Crystal record: Pb3CdSTe3 (R3m)

The starting structure is that of PbTe (Fm-3m), with 1/4 of the Pb replaced by Cd and 1/4 of the Te replaced by S in one ordered arrangement.

Method
Structure relaxed by HSE06 in our DFT code. Relaxed separately: r2SCAN (our DFT code) and the machine-learned potential PET-OMAD-S.

Computing times, on virtual CPUs of a shared AMD EPYC server
Method | k-points | One run
HSE06 (our DFT code) | 6×6×6 | 70 s on 8 CPUs
HSE06 (VASP) | 4×4×4 | not given
r2SCAN (our DFT code) | 6×6×6 | 76 s on 1 CPU
TPSS (VASP) | 6×6×6 | not given
HLE17 (VASP) | 6×6×6 | not given
r2SCAN0 (our DFT code) | 4×4×4 | 94 s on 4 CPUs
PET-OMAD-S | n/a | under 1 s on 1 CPU
One run is the wall time to compute the 8-atom cell from scratch, at fixed geometry with those k-points, plus any analysis of its bands, orbitals and charges, which differs between methods. Semilocal runs correct the energies, forces and stresses of HSE06 (VASP) and r2SCAN0 (our DFT code) for a coarse k-mesh, and a single run's time leaves them out.

Spin-orbit coupling is left out of the properties listed below, though the crystal holds Pb and Te. The formation energy's elemental references include the S8 molecule.

Structure
Trigonal, R3m (No. 160, hexagonal axes), with a = 4.434 Å, c = 43.292 Å
S 3a (0, 0, 0.9985)
Cd 3a (0, 0, 0.8770)
Te 3a (0, 0, 0.2487), 3a (0, 0, 0.5052), 3a (0, 0, 0.7475)
Pb 3a (0, 0, 0.6282), 3a (0, 0, 0.1260), 3a (0, 0, 0.3688)

Cd has 6 Te at 3.05 Å.

Stability
At 0 K, PBEsol in our DFT code finds no imaginary vibration at the zone centre.

Properties
Property | Method and value
Band gap (eV) | HSE06 gives 0.93, r2SCAN gives 0.75
Formation energy (eV/atom) | HSE06 gives −0.463, r2SCAN gives −0.516, PET-OMAD-S gives −0.380
Volume per atom (Å³) | HSE06 gives 30.72, r2SCAN gives 30.90, PET-OMAD-S gives 29.71
Bulk modulus (GPa) | PET-OMAD-S gives 46
Harmonic-mean electron mass (m_e) | r2SCAN gives 0.221
Harmonic-mean hole mass (m_e) | r2SCAN gives 0.31

In HSE06 the gap is indirect; the valence edge is mainly Te p and Pb s. r2SCAN0 typically makes a semiconductor's gap 0.7 eV too wide. The hybrid r2SCAN0 in our DFT code disagrees on the band gap, giving 1.64 eV. Local-orbital LDA in the program CP2K disagrees on the band gap, giving 0.27 eV.